Relaxed structures: SrY3Co

In SrY3Co, one Co atom in 7 was replaced by Ni or Zn. All runs used one cell of 35 atoms, in which the atoms and the lattice relaxed.

SrY3Co (R-3m), relaxed in r2SCAN:
{"group": "R-3m", "cell": {"a": 7.647, "c": 9.351}, "sites": [["Co", "3b", 0, 0, 0.5], ["Sr", "3a", 0, 0, 0], ["Y", "9e", 0, 0.5, 0]]}

SrY3Co (R-3m), relaxed in PBEsol:
{"group": "R-3m", "cell": {"a": 7.531, "c": 9.206}, "sites": [["Co", "3b", 0, 0, 0.5], ["Sr", "3a", 0, 0, 0], ["Y", "9e", 0, 0.5, 0]]}

SrY3Co (R-3m), relaxed in HSE06:
{"group": "R-3m", "cell": {"a": 7.64, "c": 9.345}, "sites": [["Co", "3b", 0, 0, 0.5], ["Sr", "3a", 0, 0, 0], ["Y", "9e", 0, 0.5, 0]]}

SrY3Co (R-3m), relaxed in HSE03:
{"group": "R-3m", "cell": {"a": 7.641, "c": 9.344}, "sites": [["Co", "3b", 0, 0, 0.5], ["Sr", "3a", 0, 0, 0], ["Y", "9e", 0, 0.5, 0]]}

Ni substituting for Co in SrY3Co (R-3m), 1 in 7, relaxed in r2SCAN:
{"group": "R-3", "cell": {"a": 20.259, "c": 9.364}, "sites": [["Co", "18f", 0.0476, 0.2385, 0.1663], ["Ni", "3b", 0, 0, 0.5], ["Sr", "3a", 0, 0, 0], ["Sr", "18f", 0.0477, 0.2384, 0.6672], ["Y", "9e", 0, 0.5, 0], ["Y", "18f", 0.0238, 0.6188, 0.3321], ["Y", "18f", 0.0242, 0.1212, 0.3312], ["Y", "18f", 0.0713, 0.8573, 0.9998]]}

Ni substituting for Co in SrY3Co (R-3m), 1 in 7, relaxed in PBEsol:
{"group": "R-3", "cell": {"a": 19.951, "c": 9.221}, "sites": [["Co", "18f", 0.0477, 0.2385, 0.1661], ["Ni", "3b", 0, 0, 0.5], ["Sr", "3a", 0, 0, 0], ["Sr", "18f", 0.0476, 0.2381, 0.6669], ["Y", "9e", 0, 0.5, 0], ["Y", "18f", 0.0238, 0.6189, 0.3326], ["Y", "18f", 0.0242, 0.1211, 0.3311], ["Y", "18f", 0.0714, 0.8572, 0.9999]]}

Ni substituting for Co in SrY3Co (R-3m), 1 in 7, relaxed in HSE06:
{"group": "R-3", "cell": {"a": 20.252, "c": 9.363}, "sites": [["Co", "18f", 0.0475, 0.2384, 0.1668], ["Ni", "3b", 0, 0, 0.5], ["Sr", "3a", 0, 0, 0], ["Sr", "18f", 0.0477, 0.2387, 0.668], ["Y", "9e", 0, 0.5, 0], ["Y", "18f", 0.0235, 0.6183, 0.3304], ["Y", "18f", 0.0245, 0.1224, 0.3306], ["Y", "18f", 0.0711, 0.8574, 0.9996]]}

Ni substituting for Co in SrY3Co (R-3m), 1 in 7, relaxed in HSE03:
{"group": "R-3", "cell": {"a": 20.252, "c": 9.362}, "sites": [["Co", "18f", 0.0475, 0.2384, 0.1665], ["Ni", "3b", 0, 0, 0.5], ["Sr", "3a", 0, 0, 0], ["Sr", "18f", 0.0477, 0.2386, 0.6676], ["Y", "9e", 0, 0.5, 0], ["Y", "18f", 0.0237, 0.6185, 0.3312], ["Y", "18f", 0.0244, 0.1221, 0.3306], ["Y", "18f", 0.0712, 0.8574, 0.9997]]}

Zn substituting for Co in SrY3Co (R-3m), 1 in 7, relaxed in r2SCAN:
{"group": "R-3", "cell": {"a": 20.36, "c": 9.422}, "sites": [["Co", "18f", 0.0478, 0.2404, 0.1634], ["Sr", "3a", 0, 0, 0], ["Sr", "18f", 0.0472, 0.2358, 0.6649], ["Y", "9e", 0, 0.5, 0], ["Y", "18f", 0.0232, 0.6191, 0.3332], ["Y", "18f", 0.0251, 0.1262, 0.3235], ["Y", "18f", 0.0719, 0.8566, 0.0001], ["Zn", "3b", 0, 0, 0.5]]}

Zn substituting for Co in SrY3Co (R-3m), 1 in 7, relaxed in PBEsol:
{"group": "R-3", "cell": {"a": 20.042, "c": 9.278}, "sites": [["Co", "18f", 0.0481, 0.2407, 0.1626], ["Sr", "3a", 0, 0, 0], ["Sr", "18f", 0.0472, 0.2353, 0.664], ["Y", "9e", 0, 0.5, 0], ["Y", "18f", 0.0233, 0.6195, 0.3345], ["Y", "18f", 0.0251, 0.1258, 0.323], ["Y", "18f", 0.0719, 0.8563, 0.0002], ["Zn", "3b", 0, 0, 0.5]]}

Zn substituting for Co in SrY3Co (R-3m), 1 in 7, relaxed in HSE06:
{"group": "R-3", "cell": {"a": 20.373, "c": 9.424}, "sites": [["Co", "18f", 0.0477, 0.2405, 0.1632], ["Sr", "3a", 0, 0, 0], ["Sr", "18f", 0.0471, 0.2355, 0.6647], ["Y", "9e", 0, 0.5, 0], ["Y", "18f", 0.023, 0.619, 0.3329], ["Y", "18f", 0.0253, 0.1277, 0.3224], ["Y", "18f", 0.0721, 0.8567, 0.0001], ["Zn", "3b", 0, 0, 0.5]]}

Zn substituting for Co in SrY3Co (R-3m), 1 in 7, relaxed in HSE03:
{"group": "R-3", "cell": {"a": 20.37, "c": 9.425}, "sites": [["Co", "18f", 0.0478, 0.2405, 0.1631], ["Sr", "3a", 0, 0, 0], ["Sr", "18f", 0.0471, 0.2355, 0.6647], ["Y", "9e", 0, 0.5, 0], ["Y", "18f", 0.0231, 0.6192, 0.3333], ["Y", "18f", 0.0253, 0.1275, 0.3221], ["Y", "18f", 0.0721, 0.8565, 0.0001], ["Zn", "3b", 0, 0, 0.5]]}
